Computed properties of Rh4P4SeS3 (R3)

Rh4P4SeS3 was modelled from RhPSe (P213) by replacing 75% of the Se by S in an ordered pattern.

How was it computed?
The geometry is from HSE06 (VASP, 450 eV cutoff) under symmetry constraints. Single-point runs followed with mBJ (VASP). Values from r2SCAN (VASP) follow a separate relaxation.

Computing times, on virtual CPUs of a shared Intel Xeon server
Method | k-points | One run
HSE06 (VASP) | 2×2×2 | not given
r2SCAN (VASP) | 5×5×5 | not given
mBJ (VASP) | 5×5×5 | not given
HSE03 (VASP) | 3×3×3 | not given
PBEsol+DMFT (w2dynamics) | 6×6×6 | 13 min on 8 CPUs
One run is the wall time to compute the 12-atom cell from scratch, at fixed geometry with those k-points, plus any analysis of its bands, orbitals and charges, which differs between methods. Semilocal runs correct the energies, forces and stresses of HSE06 (VASP) for a coarse k-mesh, and a single run's time leaves them out. DMFT's k-points and times are for primitive cells, which can have fewer atoms, and one run covers its bands and all the iterations of its loop.

The formation energy's elemental references include orthorhombic P and the S8 molecule. Optical values are for the mean permittivity over polarisations, from direct transitions, broadened by 0.1 eV or more, and lack excitons, local fields and phonons. They have a k-mesh of their own (8×8×8), which can leave them a few per cent off. For HSE06 they come from its own bands, often on a coarser mesh. The onset of absorption is not the band gap. In tests on known crystals, it was typically 23% too low in PBEsol and 8% too low in r2SCAN, but 9% too high with the hybrid HSE06. In tests on transparent crystals, the index at 589 nm was typically 11% too high in PBEsol and 6% too high in r2SCAN, and 3 or 4% off with the hybrid HSE06. The HSE06 k-mesh is coarse, which can put its gap about 0.1 eV off.

What does the calculation predict?
Band gap (eV): HSE06 gives 2.17, r2SCAN gives 1.56, mBJ gives 1.77
Formation energy (eV/atom): HSE06 gives −0.933, r2SCAN gives −0.817
Volume per atom (Å³): HSE06 gives 15.13, r2SCAN gives 15.48
Onset of strong absorption (10 per μm), in eV: HSE06 gives 2.62, r2SCAN gives 1.99, mBJ gives 2.19
Reflectance at 589 nm (%): HSE06 gives 37.0, r2SCAN gives 51.3, mBJ gives 45.7
Refractive index at 589 nm: HSE06 gives 4.10, r2SCAN gives 5.84, mBJ gives 5.16

In HSE06 the gap is indirect. Dynamical mean-field theory (PBEsol+DMFT in w2dynamics; U = 4.5 eV and J = 0.67 eV on Rh d; a static U of 2 eV on P p and 3 eV on S p and 3 eV on Se p) describes the paramagnet at 600 K. Such results depend on U and J, and a gap is typically 0.6 eV off. The paramagnet is an insulator, whose states are 26% Rh d just below the gap and 46% just above. It has a gap of about 1.6 eV and no large unscreened d moment.

What is known of its stability?
Its HSE06 energy of mixing from RhPSe and RhPS in the P213 structure is +12 meV/atom.

Where are the atoms?
The crystal is trigonal (R3). Its primitive cell in extended XYZ format, in Å:
12
Lattice="5.6631 0.016 -0.016 0.016 5.6631 0.016 -0.016 0.016 5.6631" pbc="T T T"
P 3.445 3.463 3.456
P 5.056 2.223 0.606
P 0.632 5.057 2.232
P 2.163 0.677 5.002
S 2.209 2.224 2.209
S 0.616 3.47 5.049
S 5.033 0.646 3.439
Se 3.49 5.029 0.651
Rh 0.06 0.043 0.023
Rh 2.796 5.656 2.9
Rh 2.846 2.795 5.62
Rh 5.632 2.887 2.792